Relaxed structures: VB2

Superlattices of VB2 and HfB2 were built with (10-10) interfaces. Each has n planes of V and then n of Hf, and n was varied. Each stands free: its atoms and lattice relaxed, so the two kinds of layer share one in-plane lattice. The two pure crystals are given unstrained, in the same structure.

VB2 (P6/mmm), relaxed in TPSS (VASP):
{"group": "P6/mmm", "cell": {"a": 2.986, "c": 2.998}, "sites": [["B", "2d", "1/3", "2/3", 0.5], ["V", "1a", 0, 0, 0]]}

HfVB4 (Pmmm), 1 + 1 superlattice, relaxed in PBEsol (our DFT code):
{"group": "Pmmm", "cell": {"a": 3.06, "b": 3.256, "c": 5.282}, "sites": [["B", "2r", 0, 0.5, 0.339], ["B", "2t", 0.5, 0.5, 0.1751], ["Hf", "1a", 0, 0, 0], ["V", "1d", 0.5, 0, 0.5]]}

HfVB4 (Pmmm), 1 + 1 superlattice, relaxed in LDA (GPAW):
{"group": "Pmmm", "cell": {"a": 3.037, "b": 3.242, "c": 5.241}, "sites": [["B", "2r", 0, 0.5, 0.3392], ["B", "2t", 0.5, 0.5, 0.1754], ["Hf", "1a", 0, 0, 0], ["V", "1d", 0.5, 0, 0.5]]}

HfVB4 (Pmmm), 1 + 1 superlattice, relaxed in TPSS (VASP):
{"group": "Pmmm", "cell": {"a": 3.065, "b": 3.278, "c": 5.287}, "sites": [["B", "2r", 0, 0.5, 0.3392], ["B", "2t", 0.5, 0.5, 0.1751], ["Hf", "1a", 0, 0, 0], ["V", "1d", 0.5, 0, 0.5]]}

HfVB4 (Pmma), 2 + 2 superlattice, relaxed in PBEsol (our DFT code):
{"group": "Pmma", "cell": {"a": 3.066, "b": 3.256, "c": 10.548}, "sites": [["B", "2f", 0.25, 0.5, 0.3003], ["B", "2f", 0.25, 0.5, 0.461], ["B", "2f", 0.25, 0.5, 0.7817], ["B", "2f", 0.25, 0.5, 0.9569], ["Hf", "2e", 0.25, 0, 0.1309], ["V", "2e", 0.25, 0, 0.6185]]}

HfVB4 (Pmma), 2 + 2 superlattice, relaxed in LDA (GPAW):
{"group": "Pmma", "cell": {"a": 3.043, "b": 3.242, "c": 10.469}, "sites": [["B", "2f", 0.25, 0.5, 0.3004], ["B", "2f", 0.25, 0.5, 0.461], ["B", "2f", 0.25, 0.5, 0.7815], ["B", "2f", 0.25, 0.5, 0.9569], ["Hf", "2e", 0.25, 0, 0.131], ["V", "2e", 0.25, 0, 0.6183]]}

HfVB4 (Pmma), 2 + 2 superlattice, relaxed in TPSS (VASP):
{"group": "Pmma", "cell": {"a": 3.071, "b": 3.275, "c": 10.564}, "sites": [["B", "2f", 0.25, 0.5, 0.3003], ["B", "2f", 0.25, 0.5, 0.4608], ["B", "2f", 0.25, 0.5, 0.7817], ["B", "2f", 0.25, 0.5, 0.957], ["Hf", "2e", 0.25, 0, 0.1309], ["V", "2e", 0.25, 0, 0.6185]]}
